Relaxed structures: CsScGeBr6

Shear strain was applied to CsScGeBr6 between [11-20] and [0001]. The strain is the decrease of the right angle between them, in hundredths of a radian. Indices refer to the conventional cell of the ordered crystal (P312). Only the atoms relaxed in the strained cells.

CsScGeBr6 (P312), relaxed in r2SCAN+D3(BJ):
{"group": "P312", "cell": {"a": 7.032, "c": 8.052}, "sites": [["Br", "6l", 0.0145, 0.3736, 0.6921], ["Cs", "1a", 0, 0, 0], ["Ge", "1f", "2/3", "1/3", 0.5], ["Sc", "1d", "1/3", "2/3", 0.5]]}

CsScGeBr6 (P312), +1.5% shear strain between [11-20] and [0001], relaxed in r2SCAN:
{"group": "C2", "cell": {"a": 7.073, "b": 12.251, "c": 8.183, "beta": 90.86}, "sites": [["Br", "4c", 0.1307, 0.4925, 0.3107], ["Br", "4c", 0.169, 0.1873, 0.3114], ["Br", "4c", 0.1914, 0.8202, 0.3113], ["Cs", "2a", 0, 0.0001, 0], ["Ge", "2b", 0, 0.6663, 0.5], ["Sc", "2b", 0, 0.3337, 0.5]]}

CsScGeBr6 (P312), +1.5% shear strain between [11-20] and [0001], relaxed in PBEsol:
{"group": "C2", "cell": {"a": 7.006, "b": 12.135, "c": 8.031, "beta": 90.86}, "sites": [["Br", "4c", 0.13, 0.4928, 0.3087], ["Br", "4c", 0.1698, 0.1876, 0.3093], ["Br", "4c", 0.1916, 0.8196, 0.3092], ["Cs", "2a", 0, 0.0001, 0], ["Ge", "2b", 0, 0.6663, 0.5], ["Sc", "2b", 0, 0.3337, 0.5]]}

CsScGeBr6 (P312), +3% shear strain between [11-20] and [0001], relaxed in r2SCAN:
{"group": "C2", "cell": {"a": 7.074, "b": 12.251, "c": 8.184, "beta": 91.72}, "sites": [["Br", "4c", 0.1279, 0.4926, 0.3102], ["Br", "4c", 0.1658, 0.1874, 0.3116], ["Br", "4c", 0.1883, 0.82, 0.3115], ["Cs", "2a", 0, 0.0001, 0], ["Ge", "2b", 0, 0.6659, 0.5], ["Sc", "2b", 0, 0.334, 0.5]]}

CsScGeBr6 (P312), +3% shear strain between [11-20] and [0001], relaxed in PBEsol:
{"group": "C2", "cell": {"a": 7.007, "b": 12.135, "c": 8.032, "beta": 91.72}, "sites": [["Br", "4c", 0.1273, 0.4928, 0.3084], ["Br", "4c", 0.1667, 0.1879, 0.3094], ["Br", "4c", 0.1885, 0.8193, 0.3093], ["Cs", "2a", 0, 0.0001, 0], ["Ge", "2b", 0, 0.6659, 0.5], ["Sc", "2b", 0, 0.334, 0.5]]}

CsScGeBr6 (P312), +4.5% shear strain between [11-20] and [0001], relaxed in r2SCAN:
{"group": "C2", "cell": {"a": 7.075, "b": 12.251, "c": 8.185, "beta": 92.58}, "sites": [["Br", "4c", 0.1249, 0.4926, 0.3097], ["Br", "4c", 0.1627, 0.1876, 0.3117], ["Br", "4c", 0.1852, 0.8198, 0.3117], ["Cs", "2a", 0, 0.0002, 0], ["Ge", "2b", 0, 0.6655, 0.5], ["Sc", "2b", 0, 0.3343, 0.5]]}

CsScGeBr6 (P312), +4.5% shear strain between [11-20] and [0001], relaxed in PBEsol:
{"group": "C2", "cell": {"a": 7.008, "b": 12.135, "c": 8.033, "beta": 92.58}, "sites": [["Br", "4c", 0.1244, 0.4928, 0.3079], ["Br", "4c", 0.1636, 0.1881, 0.3095], ["Br", "4c", 0.1855, 0.819, 0.3093], ["Cs", "2a", 0, 0.0002, 0], ["Ge", "2b", 0, 0.6655, 0.5], ["Sc", "2b", 0, 0.3343, 0.5]]}

CsScGeBr6 (P312), +4.5% shear strain between [11-20] and [0001], relaxed in r2SCAN+D3(BJ):
{"group": "C2", "cell": {"a": 7.033, "b": 12.178, "c": 8.057, "beta": 92.58}, "sites": [["Br", "4c", 0.1256, 0.4927, 0.3061], ["Br", "4c", 0.1628, 0.1875, 0.3086], ["Br", "4c", 0.1844, 0.8197, 0.3087], ["Cs", "2a", 0, 0.0002, 0], ["Ge", "2b", 0, 0.6655, 0.5], ["Sc", "2b", 0, 0.3344, 0.5]]}
